Relaxed structures: In2Ga2Se3Te

In In2Ga2Se3Te, every In atom was replaced by Li, Ag or Tl. Each began in the structure of In2Ga2Se3Te, and the atoms and the lattice relaxed within its symmetry.

Ag2Ga2Se3Te (P3m1), unstable to distortion according to a learned potential, relaxed in PBE+D3(BJ):
{"group": "P3m1", "cell": {"a": 4.273, "c": 13.736}, "sites": [["Ag", "1a", 0, 0, 0.6387], ["Ag", "1b", "1/3", "2/3", 0.1118], ["Ga", "1a", 0, 0, 0.336], ["Ga", "1b", "1/3", "2/3", 0.9293], ["Se", "1a", 0, 0, 0.1656], ["Se", "1c", "2/3", "1/3", 0.4001], ["Se", "1c", "2/3", "1/3", 0.5822], ["Te", "1a", 0, 0, 0.8364]]}

Tl2Ga2Se3Te (P3m1), relaxed in PBE+D3(BJ):
{"group": "P3m1", "cell": {"a": 4.04, "c": 16.191}, "sites": [["Ga", "1a", 0, 0, 0.4081], ["Ga", "1b", "1/3", "2/3", 0.9207], ["Se", "1a", 0, 0, 0.1701], ["Se", "1c", "2/3", "1/3", 0.3449], ["Se", "1c", "2/3", "1/3", 0.6591], ["Te", "1a", 0, 0, 0.8418], ["Tl", "1a", 0, 0, 0.5718], ["Tl", "1b", "1/3", "2/3", 0.0836]]}

Ag2Ga2Se3Te (P3m1), held on the lattice of In2Ga2Se3Te, relaxed in PBE+D3(BJ) (doubtful):
{"group": "P3m1", "cell": {"a": 3.981, "c": 16.422}, "sites": [["Ag", "1a", 0, 0, 0.5847], ["Ag", "1b", "1/3", "2/3", 0.0791], ["Ga", "1a", 0, 0, 0.4287], ["Ga", "1b", "1/3", "2/3", 0.9231], ["Se", "1a", 0, 0, 0.1368], ["Se", "1c", "2/3", "1/3", 0.361], ["Se", "1c", "2/3", "1/3", 0.6451], ["Te", "1a", 0, 0, 0.8415]]}
